Relaxed structures: V3NbFe2

In V3NbFe2, every Fe atom was replaced by Mn, Co, Ni or Ru. Each began in the structure of V3NbFe2, and the atoms and the lattice relaxed within its symmetry.

V3NbFe2 (P4/mmm), spin-polarized, relaxed in PBEsol (VASP):
{"group": "P4/mmm", "cell": {"a": 2.924, "c": 8.946}, "sites": [["Fe", "2h", 0.5, 0.5, 0.1547], ["Nb", "1d", 0.5, 0.5, 0.5], ["V", "1a", 0, 0, 0], ["V", "2g", 0, 0, 0.309]]}

V3NbFe2 (P4/mmm), spin-polarized, relaxed in LDA (our DFT code):
{"group": "P4/mmm", "cell": {"a": 2.886, "c": 8.906}, "sites": [["Fe", "2h", 0.5, 0.5, 0.1539], ["Nb", "1d", 0.5, 0.5, 0.5], ["V", "1a", 0, 0, 0], ["V", "2g", 0, 0, 0.3062]]}

V3NbMn2 (P4/mmm), relaxed in LDA (our DFT code):
{"group": "P4/mmm", "cell": {"a": 2.848, "c": 9.187}, "sites": [["Mn", "2h", 0.5, 0.5, 0.1541], ["Nb", "1d", 0.5, 0.5, 0.5], ["V", "1a", 0, 0, 0], ["V", "2g", 0, 0, 0.3]]}

V3NbMn2 (P4/mmm), relaxed in r2SCAN (our DFT code):
{"group": "P4/mmm", "cell": {"a": 2.889, "c": 9.38}, "sites": [["Mn", "2h", 0.5, 0.5, 0.1534], ["Nb", "1d", 0.5, 0.5, 0.5], ["V", "1a", 0, 0, 0], ["V", "2g", 0, 0, 0.2985]]}

V3NbCo2 (P4/mmm), spin-polarized, relaxed in LDA (our DFT code) (doubtful):
{"group": "P4/mmm", "cell": {"a": 2.982, "c": 8.355}, "sites": [["Co", "2h", 0.5, 0.5, 0.1502], ["Nb", "1d", 0.5, 0.5, 0.5], ["V", "1a", 0, 0, 0], ["V", "2g", 0, 0, 0.3143]]}

V3NbCo2 (P4/mmm), spin-polarized, relaxed in r2SCAN (our DFT code) (doubtful):
{"group": "P4/mmm", "cell": {"a": 2.994, "c": 8.928}, "sites": [["Co", "2h", 0.5, 0.5, 0.1608], ["Nb", "1d", 0.5, 0.5, 0.5], ["V", "1a", 0, 0, 0], ["V", "2g", 0, 0, 0.3132]]}

V3NbNi2 (P4/mmm), unstable to distortion according to a learned potential, relaxed in LDA (our DFT code):
{"group": "P4/mmm", "cell": {"a": 3.06, "c": 8.042}, "sites": [["Nb", "1d", 0.5, 0.5, 0.5], ["Ni", "2h", 0.5, 0.5, 0.1496], ["V", "1a", 0, 0, 0], ["V", "2g", 0, 0, 0.3166]]}

V3NbNi2 (P4/mmm), unstable to distortion according to a learned potential, relaxed in r2SCAN (our DFT code):
{"group": "P4/mmm", "cell": {"a": 3.101, "c": 8.214}, "sites": [["Nb", "1d", 0.5, 0.5, 0.5], ["Ni", "2h", 0.5, 0.5, 0.1492], ["V", "1a", 0, 0, 0], ["V", "2g", 0, 0, 0.3166]]}

V3NbRu2 (P4/mmm), relaxed in PBEsol (VASP):
{"group": "P4/mmm", "cell": {"a": 3.007, "c": 9.148}, "sites": [["Nb", "1d", 0.5, 0.5, 0.5], ["Ru", "2h", 0.5, 0.5, 0.1623], ["V", "1a", 0, 0, 0], ["V", "2g", 0, 0, 0.3277]]}

V3NbRu2 (P4/mmm), relaxed in LDA (our DFT code):
{"group": "P4/mmm", "cell": {"a": 2.984, "c": 9.071}, "sites": [["Nb", "1d", 0.5, 0.5, 0.5], ["Ru", "2h", 0.5, 0.5, 0.1624], ["V", "1a", 0, 0, 0], ["V", "2g", 0, 0, 0.328]]}

V3NbRu2 (P4/mmm), held on the lattice of V3NbFe2, relaxed in PBEsol (VASP):
{"group": "P4/mmm", "cell": {"a": 2.924, "c": 8.948}, "sites": [["Nb", "1d", 0.5, 0.5, 0.5], ["Ru", "2h", 0.5, 0.5, 0.1632], ["V", "1a", 0, 0, 0], ["V", "2g", 0, 0, 0.3291]]}

V3NbRu2 (P4/mmm), held on the lattice of V3NbFe2, relaxed in LDA (our DFT code):
{"group": "P4/mmm", "cell": {"a": 2.887, "c": 8.9}, "sites": [["Nb", "1d", 0.5, 0.5, 0.5], ["Ru", "2h", 0.5, 0.5, 0.1636], ["V", "1a", 0, 0, 0], ["V", "2g", 0, 0, 0.3295]]}

V3NbRu2 (P4/mmm), held on the lattice of V3NbFe2, relaxed in r2SCAN (our DFT code):
{"group": "P4/mmm", "cell": {"a": 3.013, "c": 9.162}, "sites": [["Nb", "1d", 0.5, 0.5, 0.5], ["Ru", "2h", 0.5, 0.5, 0.1616], ["V", "1a", 0, 0, 0], ["V", "2g", 0, 0, 0.327]]}
